Relaxed structures: TiMoGe2Si2

Films of TiMoGe2Si2 with (100) faces were cut to different thicknesses. Each has the bulk's composition, and bare surfaces. Indices refer to the conventional cell of the ordered crystal (C2). The in-plane lattice was held at the bulk's, and all atoms relaxed.

The (100) surface of TiMoGe2Si2 (C2), 4.2 Å film, relaxed in PBE (GPAW):
12
Lattice="8.5013 0 0 0 4.9615 0 0 0 15.1088" pbc="T T F"
Ge 3.753 0.934 5.963
Ge 5.948 3.899 6.266
Si 2.391 3.09 6.355
Si 0.536 1.372 6.753
Ti 6.499 1.431 6.915
Mo 0.001 3.853 7.032
Mo 4.251 2.597 8.077
Ti 2.248 0.058 8.194
Si 4.787 0.117 8.355
Ge 1.698 2.551 8.842
Si 6.642 3.36 8.754
Ge 8.004 0.554 9.146

The (100) surface of TiMoGe2Si2 (C2), 6.3 Å film, relaxed in PBE (GPAW):
18
Lattice="8.5013 0 0 0 4.9615 0 0 0 17.2177" pbc="T T F"
Ge 3.694 1.288 6.267
Si 0.635 1.269 6.423
Ge 5.728 3.811 6.382
Ti 6.456 1.352 6.529
Si 2.647 3.638 6.479
Mo 0.01 3.776 6.656
Ti 2.205 0.165 8.609
Si 4.972 0.165 8.609
Ge 7.702 0.165 8.609
Ge 1.364 2.646 8.609
Mo 4.238 2.646 8.609
Si 7.065 2.646 8.609
Mo 0.01 1.516 10.562
Si 2.647 1.654 10.739
Ti 6.456 3.94 10.689
Ge 5.728 1.481 10.836
Si 0.635 4.023 10.795
Ge 3.694 4.004 10.951

The (100) surface of TiMoGe2Si2 (C2), 8.4 Å film, relaxed in PBE (GPAW):
24
Lattice="8.5013 0 0 0 4.9615 0 0 0 19.3265" pbc="T T F"
Ge 3.669 1.181 6.138
Ge 5.852 3.841 6.303
Si 2.59 3.461 6.411
Si 0.618 1.376 6.479
Ti 6.475 1.385 6.623
Mo 0.011 3.862 6.774
Si 4.986 0.149 8.408
Ti 2.162 0.176 8.417
Mo 4.274 2.642 8.448
Ge 7.713 0.304 8.733
Ge 1.348 2.644 8.676
Si 7.06 2.795 8.66
Ge 3.462 3.831 10.593
Si 2.809 1.34 10.667
Ge 5.599 1.49 10.651
Mo 0.023 1.492 10.879
Si 0.735 3.985 10.919
Ti 6.413 3.958 10.909
Mo 4.262 0.272 12.553
Ti 2.225 2.749 12.704
Si 4.868 2.758 12.847
Si 6.84 0.673 12.915
Ge 1.601 0.293 13.023
Ge 7.919 2.953 13.189
